Relaxed structures: Ni10SnSiSe4

A uniaxial stress strained Ni10SnSiSe4 along [001]. Positive strain is tensile. Indices refer to the conventional cell of the ordered crystal (Cmmm). On the tetragonal axes of the simpler crystal in which Si and Sn aren't told apart, [001] is of the type <110>. The atoms and the rest of the lattice relaxed, so that the only stress is the imposed one.

Ni10SnSiSe4 (Cmmm), -0.8% uniaxial strain along [001], relaxed in r2SCAN+rVV10 (VASP):
{"group": "Cmmm", "cell": {"a": 5.135, "b": 17.877, "c": 5.082}, "sites": [["Ni", "2a", 0, 0, 0], ["Ni", "2c", 0, 0.5, 0.5], ["Ni", "16r", 0.241, 0.4021, 0.2418], ["Se", "4i", 0, 0.1789, 0], ["Se", "4j", 0, 0.3207, 0.5], ["Si", "2b", 0, 0.5, 0], ["Sn", "2d", 0, 0, 0.5]]}

Ni10SnSiSe4 (Cmmm), -0.8% uniaxial strain along [001], relaxed in rev-vdW-DF2 (VASP):
{"group": "Cmmm", "cell": {"a": 5.158, "b": 17.872, "c": 5.109}, "sites": [["Ni", "2a", 0, 0, 0], ["Ni", "2c", 0, 0.5, 0.5], ["Ni", "16r", 0.2415, 0.4009, 0.2422], ["Se", "4i", 0, 0.1815, 0], ["Se", "4j", 0, 0.3182, 0.5], ["Si", "2b", 0, 0.5, 0], ["Sn", "2d", 0, 0, 0.5]]}

Ni10SnSiSe4 (Cmmm), -1.6% uniaxial strain along [001], relaxed in r2SCAN+rVV10 (VASP):
{"group": "Cmmm", "cell": {"a": 5.146, "b": 17.929, "c": 5.041}, "sites": [["Ni", "2a", 0, 0, 0], ["Ni", "2c", 0, 0.5, 0.5], ["Ni", "16r", 0.2409, 0.402, 0.2424], ["Se", "4i", 0, 0.1788, 0], ["Se", "4j", 0, 0.3204, 0.5], ["Si", "2b", 0, 0.5, 0], ["Sn", "2d", 0, 0, 0.5]]}

Ni10SnSiSe4 (Cmmm), -1.6% uniaxial strain along [001], relaxed in rev-vdW-DF2 (VASP):
{"group": "Cmmm", "cell": {"a": 5.167, "b": 17.924, "c": 5.068}, "sites": [["Ni", "2a", 0, 0, 0], ["Ni", "2c", 0, 0.5, 0.5], ["Ni", "16r", 0.2414, 0.4008, 0.2427], ["Se", "4i", 0, 0.1815, 0], ["Se", "4j", 0, 0.3179, 0.5], ["Si", "2b", 0, 0.5, 0], ["Sn", "2d", 0, 0, 0.5]]}

Ni10SnSiSe4 (Cmmm), -2.4% uniaxial strain along [001], relaxed in r2SCAN+rVV10 (VASP):
{"group": "Cmmm", "cell": {"a": 5.158, "b": 17.981, "c": 5.0}, "sites": [["Ni", "2a", 0, 0, 0], ["Ni", "2c", 0, 0.5, 0.5], ["Ni", "16r", 0.2407, 0.402, 0.2429], ["Se", "4i", 0, 0.1787, 0], ["Se", "4j", 0, 0.3202, 0.5], ["Si", "2b", 0, 0.5, 0], ["Sn", "2d", 0, 0, 0.5]]}

Ni10SnSiSe4 (Cmmm), -2.4% uniaxial strain along [001], relaxed in rev-vdW-DF2 (VASP):
{"group": "Cmmm", "cell": {"a": 5.178, "b": 17.971, "c": 5.026}, "sites": [["Ni", "2a", 0, 0, 0], ["Ni", "2c", 0, 0.5, 0.5], ["Ni", "16r", 0.2412, 0.4007, 0.2433], ["Se", "4i", 0, 0.1814, 0], ["Se", "4j", 0, 0.3176, 0.5], ["Si", "2b", 0, 0.5, 0], ["Sn", "2d", 0, 0, 0.5]]}

Ni10SnSiSe4 (Cmmm), -2.4% uniaxial strain along [001], other dimensions held, relaxed in r2SCAN+rVV10 (VASP):
{"group": "Cmmm", "cell": {"a": 5.123, "b": 17.831, "c": 5.0}, "sites": [["Ni", "2a", 0, 0, 0], ["Ni", "2c", 0, 0.5, 0.5], ["Ni", "16r", 0.2412, 0.401, 0.2429], ["Se", "4i", 0, 0.1807, 0], ["Se", "4j", 0, 0.3184, 0.5], ["Si", "2b", 0, 0.5, 0], ["Sn", "2d", 0, 0, 0.5]]}

Ni10SnSiSe4 (Cmmm), -2.4% uniaxial strain along [001], other dimensions held, relaxed in rev-vdW-DF2 (VASP):
{"group": "Cmmm", "cell": {"a": 5.149, "b": 17.824, "c": 5.026}, "sites": [["Ni", "2a", 0, 0, 0], ["Ni", "2c", 0, 0.5, 0.5], ["Ni", "16r", 0.2416, 0.3998, 0.2432], ["Se", "4i", 0, 0.1833, 0], ["Se", "4j", 0, 0.3159, 0.5], ["Si", "2b", 0, 0.5, 0], ["Sn", "2d", 0, 0, 0.5]]}
